Relaxed structures: Ca3Cu2O4Cl2

One point defect at a time was put into Ca3Cu2O4Cl2: O vacancy; F interstitial. The perfect cell has 44 atoms. Its lattice was held, and the atoms relaxed.

Ca3Cu2O4Cl2 (I4/mmm), relaxed in r2SCAN:
{"group": "I4/mmm", "cell": {"a": 3.836, "c": 21.527}, "sites": [["Ca", "2a", 0, 0, 0], ["Ca", "4e", 0, 0, 0.1458], ["Cl", "4e", 0, 0, 0.2996], ["Cu", "4e", 0, 0, 0.4298], ["O", "8g", 0, 0.5, 0.0739]]}

A neutral O vacancy in Ca3Cu2O4Cl2 (I4/mmm), 44-atom cell, relaxed in r2SCAN:
43
Lattice="0 -7.6727 0 7.6727 0 0 -1.9182 -1.9182 10.7637" pbc="T T T"
Ca -0.001 -7.588 0.048
Ca 0 -3.922 0.047
Ca 3.836 -3.811 0.009
Ca 3.837 -0.026 0.008
Cu 1.929 -5.754 1.521
Cu 5.743 -5.755 1.52
O 0 -1.918 1.531
Cu 1.914 -1.918 1.469
Cu 5.758 -1.918 1.469
O 1.922 -7.67 1.599
O 5.75 -7.67 1.59
O 0 -5.754 1.602
O 3.836 -5.755 1.608
O 1.923 -3.839 1.589
O 5.75 -3.839 1.598
O 3.836 -1.918 1.585
Ca 0.004 -7.68 3.135
Ca 3.833 -7.678 3.123
Ca 0.002 -3.829 3.137
Ca 3.834 -3.832 3.126
Cl 5.761 -5.77 4.337
Cl 1.912 -5.736 4.342
Cl 1.908 -1.935 4.327
Cl 5.765 -1.904 4.321
Cl 0.03 -7.676 6.457
Cl 3.807 -7.677 6.453
Cl -0.059 -3.834 6.486
Cl 3.895 -3.832 6.48
Ca 5.755 -5.866 7.533
Ca 5.755 -1.807 7.537
Ca 1.918 -5.708 7.667
Ca 1.918 -1.964 7.667
O 1.918 -7.675 9.189
O 5.754 -7.669 9.156
O -0.135 -5.701 9.151
O 3.971 -5.701 9.151
O 1.918 -3.834 9.162
O -0.141 -1.972 9.156
O 3.977 -1.972 9.153
Cu -0.026 -7.673 9.257
Cu 3.862 -7.673 9.256
Cu -0.094 -3.837 9.265
Cu 3.93 -3.836 9.264

A neutral O vacancy in Ca3Cu2O4Cl2 (I4/mmm), 44-atom cell, relaxed in PBE:
43
Lattice="0 -7.7373 0 7.7373 0 0 -1.9343 -1.9343 11.0776" pbc="T T T"
Ca -0.001 -7.645 0.047
Ca 0 -3.961 0.046
Ca 3.868 -3.843 0.025
Ca 3.869 -0.025 0.025
Cu 1.946 -5.803 1.542
Cu 5.791 -5.803 1.542
O -0.001 -1.935 1.539
Cu 1.929 -1.934 1.486
Cu 5.807 -1.934 1.486
O 1.939 -7.735 1.626
O 5.797 -7.735 1.62
O -0.001 -5.802 1.622
O 3.869 -5.804 1.645
O 1.941 -3.871 1.616
O 5.797 -3.871 1.627
O 3.869 -1.934 1.616
Ca 0.002 -7.743 3.173
Ca 3.867 -7.742 3.17
Ca 0.002 -3.863 3.174
Ca 3.866 -3.864 3.173
Cl 1.923 -5.787 4.414
Cl 5.814 -5.816 4.418
Cl 1.917 -1.948 4.394
Cl 5.819 -1.923 4.398
Cl 0.028 -7.741 6.699
Cl 3.842 -7.742 6.691
Cl -0.06 -3.865 6.734
Cl 3.926 -3.864 6.725
Ca 5.804 -5.925 7.797
Ca 5.804 -1.813 7.803
Ca 1.934 -5.755 7.949
Ca 1.935 -1.983 7.952
O 5.803 -7.738 9.436
O -0.153 -5.745 9.431
O 4.022 -5.745 9.43
O -0.15 -1.992 9.439
O 4.02 -1.992 9.434
O 1.935 -7.736 9.482
Cu 3.894 -7.737 9.549
O 1.935 -3.87 9.458
Cu -0.025 -7.737 9.55
Cu -0.095 -3.869 9.557
Cu 3.964 -3.869 9.555

A neutral F interstitial in Ca3Cu2O4Cl2 (I4/mmm), 44-atom cell, relaxed in r2SCAN:
{"group": "C2/m", "cell": {"a": 10.851, "b": 10.851, "c": 11.1, "beta": 104.15}, "sites": [["Ca", "4g", 0, 0.2633, 0], ["Ca", "4i", 0.1715, 0, 0.7052], ["Ca", "4i", 0.1822, 0.5, 0.7076], ["Ca", "4i", 0.2366, 0.5, 0.0009], ["Ca", "8j", 0.0737, 0.2453, 0.2955], ["Cl", "4i", 0.0995, 0.5, 0.4013], ["Cl", "4i", 0.1011, 0, 0.4025], ["Cl", "8j", 0.148, 0.2507, 0.5918], ["Cu", "4i", 0.0335, 0, 0.1349], ["Cu", "4i", 0.0449, 0.5, 0.1802], ["Cu", "8j", 0.2127, 0.2499, 0.85], ["F", "2b", 0, 0.5, 0], ["O", "8j", 0.0884, 0.1252, 0.8514], ["O", "8j", 0.0887, 0.3713, 0.8394], ["O", "8j", 0.1621, 0.1254, 0.1476], ["O", "8j", 0.169, 0.3714, 0.1615]]}

A neutral F interstitial in Ca3Cu2O4Cl2 (I4/mmm), 44-atom cell, relaxed in PBE:
{"group": "C2/m", "cell": {"a": 10.942, "b": 10.942, "c": 11.41, "beta": 103.87}, "sites": [["Ca", "4g", 0, 0.2634, 0], ["Ca", "4i", 0.1722, 0, 0.7094], ["Ca", "4i", 0.1842, 0.5, 0.7128], ["Ca", "4i", 0.2365, 0.5, 0.0013], ["Ca", "8j", 0.0724, 0.2448, 0.2911], ["Cl", "4i", 0.0975, 0.5, 0.3955], ["Cl", "4i", 0.1005, 0, 0.3987], ["Cl", "8j", 0.1491, 0.2513, 0.5958], ["Cu", "4i", 0.0328, 0, 0.133], ["Cu", "4i", 0.0443, 0.5, 0.1786], ["Cu", "8j", 0.2132, 0.2499, 0.8514], ["F", "2b", 0, 0.5, 0], ["O", "8j", 0.0887, 0.125, 0.8521], ["O", "8j", 0.0893, 0.3714, 0.8419], ["O", "8j", 0.1612, 0.1253, 0.146], ["O", "8j", 0.1682, 0.3716, 0.1598]]}
